Relaxed structures: PbSnZnSe3

In PbSnZnSe3, every Zn atom was replaced by Mg, Cd or Hg. Each began in the structure of PbSnZnSe3, and the atoms and the lattice relaxed within its symmetry.

PbSnZnSe3 (Imm2), unstable to distortion according to a learned potential, relaxed in PBEsol (VASP):
{"group": "Imm2", "cell": {"a": 3.998, "b": 5.924, "c": 12.362}, "sites": [["Pb", "2a", 0, 0, 0.6617], ["Se", "2b", 0, 0.5, 0.3396], ["Se", "2b", 0, 0.5, 0.6946], ["Se", "2b", 0, 0.5, 0.9744], ["Sn", "2a", 0, 0, 0.9998], ["Zn", "2a", 0, 0, 0.33]]}

PbSnMgSe3 (Imm2), relaxed in PBEsol (VASP):
{"group": "Imm2", "cell": {"a": 4.104, "b": 5.93, "c": 12.474}, "sites": [["Mg", "2a", 0, 0, 0.332], ["Pb", "2a", 0, 0, 0.664], ["Se", "2b", 0, 0.5, 0.3384], ["Se", "2b", 0, 0.5, 0.6859], ["Se", "2b", 0, 0.5, 0.9802], ["Sn", "2a", 0, 0, 0.9995]]}

PbSnHgSe3 (Imm2), unstable to distortion according to a learned potential, relaxed in PBEsol (VASP):
{"group": "Imm2", "cell": {"a": 4.189, "b": 5.966, "c": 12.399}, "sites": [["Hg", "2a", 0, 0, 0.3294], ["Pb", "2a", 0, 0, 0.6656], ["Se", "2b", 0, 0.5, 0.3413], ["Se", "2b", 0, 0.5, 0.6736], ["Se", "2b", 0, 0.5, 0.99], ["Sn", "2a", 0, 0, 0.0002]]}

PbSnCdSe3 (Imm2), held on the lattice of PbSnZnSe3, relaxed in r2SCAN (VASP):
{"group": "Imm2", "cell": {"a": 4.022, "b": 5.995, "c": 12.712}, "sites": [["Cd", "2a", 0, 0, 0.3309], ["Pb", "2a", 0, 0, 0.6648], ["Se", "2b", 0, 0.5, 0.3398], ["Se", "2b", 0, 0.5, 0.6808], ["Se", "2b", 0, 0.5, 0.9856], ["Sn", "2a", 0, 0, 0.9981]]}

PbSnCdSe3 (Imm2), held on the lattice of PbSnZnSe3, relaxed in PBEsol (VASP):
{"group": "Imm2", "cell": {"a": 3.998, "b": 5.924, "c": 12.362}, "sites": [["Cd", "2a", 0, 0, 0.3313], ["Pb", "2a", 0, 0, 0.6652], ["Se", "2b", 0, 0.5, 0.3391], ["Se", "2b", 0, 0.5, 0.6788], ["Se", "2b", 0, 0.5, 0.985], ["Sn", "2a", 0, 0, 0.0006]]}
